Crystal record: Eu2Zn3Sn (Pmc21)

The starting structure is that of Eu2Zn3Ge (Pmc21), with Ge replaced by Sn.

VASP relaxed the atoms and the lattice in PBE+U, with PBE PAW potentials (Zn, Sn_d, Eu), a 520 eV cutoff, Gaussian smearing of 0.1 eV, U = 6 eV on Eu f and 6×3×4 k-points along the computed cell's own vectors. The spins are collinear and spin–orbit coupling is left out, so no moment has an orbital part. An atom's moment is the part within a sphere round it, so the atoms' moments needn't add up to the cell's. In a test, a search of spin orders like the one below ended with antiparallel spins for three in four known antiferromagnets, and with parallel ones for seven in eight ferromagnets.

Computing times, on virtual CPUs of a shared server
Method | k-points | Work | Runs | Total CPU time
PBE+U (VASP) | 6×3×4 | 1 cell of 12 atoms, relaxed | 7 | 62 h
A total includes any relaxation, mostly from another method's geometry, and further runs for band edges, spin states, other properties or references, whose cells and meshes can differ.

The PBE+U formation energy is against the pure elements, each relaxed by the same method, and has no fitted corrections. In a test on known compounds, such values lay typically 0.05 eV per atom from measured enthalpies, and over 0.18 in one case of ten. It doesn't show whether the crystal is stable against other compounds.

Net spin moment of the 12-atom cell: PBE+U gives 28.71 μB
Formation energy: PBE+U gives −0.399 eV/atom
Volume: PBE+U gives 24.90 Å³ per atom

In PBE+U the state given has parallel spins, and no gap or one of under 0.1 eV. Its spins started with sizes of 7 μB on Eu. The crystal was first relaxed from a start with parallel spins, and two other patterns of signs were then tried at that geometry. The first state is the one given. The nearest other had antiparallel spins that cancel, and lay within 1 meV per atom of Eu of it, above or below. So small a difference leaves the true order open. The relaxation kept the symmetry of the atoms and their starting spins. Any distortions of under 0.02 Å were then averaged out.

The crystal is orthorhombic, Pmc21 (No. 26), with a = 4.730 Å, b = 8.138 Å, c = 7.763 Å. These and the sites are of the conventional cell, and the computed one has 12 atoms.

Element | Site | Position | Spin moment in PBE+U (μB)
Zn | 2a | 0, 0.1515, 0.0463 | 0.00
Zn | 2a | 0, 0.1658, 0.4552 | 0.01
Zn | 2b | 1/2, 0.3219, 0.4404 | −0.01
Sn | 2b | 1/2, 0.3389, 0.0539 | −0.02
Eu | 2a | 0, 0.5472, 0.2533 | 6.75
Eu | 2b | 1/2, 0.0343, 0.7509 | 6.74